Relaxed structures: CdSnSe2

One point defect at a time was put into CdSnSe2: Sn vacancy (site 1 of 2); Sn interstitial. The perfect cell has 24 atoms. Its lattice was held, and the atoms relaxed.

A neutral Sn vacancy (site 1 of 2) in CdSnSe2 (P-1), 24-atom cell, relaxed in r2SCAN:
23
Lattice="-2.4184 4.1443 6.7587 2.4185 4.1443 -6.7587 -8.347 -2.0723 -6.7172" pbc="T T T"
Se -6.025 2.167 -8.414
Sn -4.687 4.116 -6.745
Cd -8.313 6.182 -6.672
Se -3.527 2.045 -4.96
Se -7.215 4.123 -5.015
Se 0.102 4.266 -5.041
Se -7.32 0.022 -4.918
Se -3.596 6.274 -4.898
Cd -5.785 2.043 -3.377
Sn -9.536 4.109 -3.389
Cd -2.311 4.144 -3.369
Cd -5.947 6.226 -3.354
Cd -2.394 -0.007 -3.3
Se -4.858 0.008 -1.766
Se -4.924 4.137 -1.783
Se -1.061 6.179 -1.818
Se -1.272 2.088 -1.684
Se -8.518 1.986 -1.65
Sn -3.577 2.044 -0.064
Cd -0.023 4.167 0.016
Sn -6.986 4.209 0.051
Se -2.343 4.046 1.752
Sn -1.27 2.097 3.341

A neutral Sn vacancy (site 1 of 2) in CdSnSe2 (P-1), 24-atom cell, relaxed in PBEsol:
23
Lattice="-2.3829 4.1012 6.6637 2.3832 4.0992 -6.6623 -8.2743 -2.0514 -6.6401" pbc="T T T"
Cd -3.54 2.049 -9.976
Se -5.954 2.095 -8.263
Sn -4.633 0.045 -6.614
Sn -4.658 4.078 -6.625
Cd -8.266 6.104 -6.609
Se 0.092 4.193 -4.992
Se -7.165 0.022 -4.915
Se -3.482 2.029 -4.921
Se -7.112 4.076 -4.939
Se -3.539 6.187 -4.848
Cd -2.371 -0.001 -3.26
Cd -5.722 2.018 -3.349
Cd -2.341 4.099 -3.29
Se -4.801 -0.004 -1.751
Se -4.864 4.069 -1.751
Se -1.069 6.131 -1.776
Se -1.247 2.061 -1.687
Se -8.398 2.015 -1.603
Sn -3.574 2.031 -0.069
Cd -0.029 4.133 0.014
Se -2.327 4.036 1.668
Sn -1.252 2.09 3.27
Sn -1.188 6.139 3.298

A neutral Sn interstitial in CdSnSe2 (P-1), 24-atom cell, relaxed in r2SCAN:
25
Lattice="-2.4184 4.1443 6.7587 2.4185 4.1443 -6.7587 -8.347 -2.0723 -6.7172" pbc="T T T"
Sn -5.271 2.072 -11.337
Se -6.238 2.123 -8.217
Sn -4.777 0.061 -6.716
Sn -4.792 4.061 -6.714
Sn -1.179 2.08 -6.636
Se -6.9 0.433 -5.152
Se -3.455 1.983 -5.111
Se -6.906 3.697 -5.119
Se -0.397 4.112 -4.902
Cd -2.433 0.006 -3.376
Cd -2.582 4.131 -3.417
Sn 1.125 2.067 -3.27
Sn 1.151 6.211 -3.272
Cd -6.079 2.055 -3.114
Cd -5.579 6.238 -2.905
Se -4.651 0.138 -1.787
Se -1.179 2.089 -1.773
Se -4.669 4.025 -1.818
Se -1.173 6.209 -1.832
Se -8.479 2.032 -1.642
Cd -0.358 -0.013 -0.373
Cd -0.171 4.146 0.014
Sn -3.65 2.063 0.168
Se -5.981 2.168 1.739
Se -2.388 4.194 1.701

A neutral Sn interstitial in CdSnSe2 (P-1), 24-atom cell, relaxed in PBEsol:
25
Lattice="-2.3829 4.1012 6.6637 2.3832 4.0992 -6.6623 -8.2743 -2.0514 -6.6401" pbc="T T T"
Sn -5.414 1.986 -11.421
Sn -7.119 0.025 -9.854
Sn -7.099 4.074 -9.88
Cd -3.336 2.092 -9.606
Se -5.989 2.081 -8.128
Sn -4.754 0.041 -6.595
Sn -1.165 2.048 -6.554
Sn -4.672 4.063 -6.6
Se -6.897 0.425 -4.988
Se -3.454 1.975 -4.971
Se -6.818 3.618 -5.009
Se -0.385 4.098 -4.843
Cd -2.621 4.105 -3.398
Cd -5.95 2.02 -3.012
Se -1.195 6.011 -1.773
Se -4.579 0.063 -1.735
Se -1.222 2.198 -1.732
Se -4.704 4.053 -1.741
Se -8.347 2.025 -1.586
Cd -0.103 4.106 -0.001
Sn -3.577 2.07 0.146
Se -5.952 2.132 1.749
Se -2.36 4.127 1.748
Cd -4.761 4.097 3.305
Cd -2.732 4.103 6.018
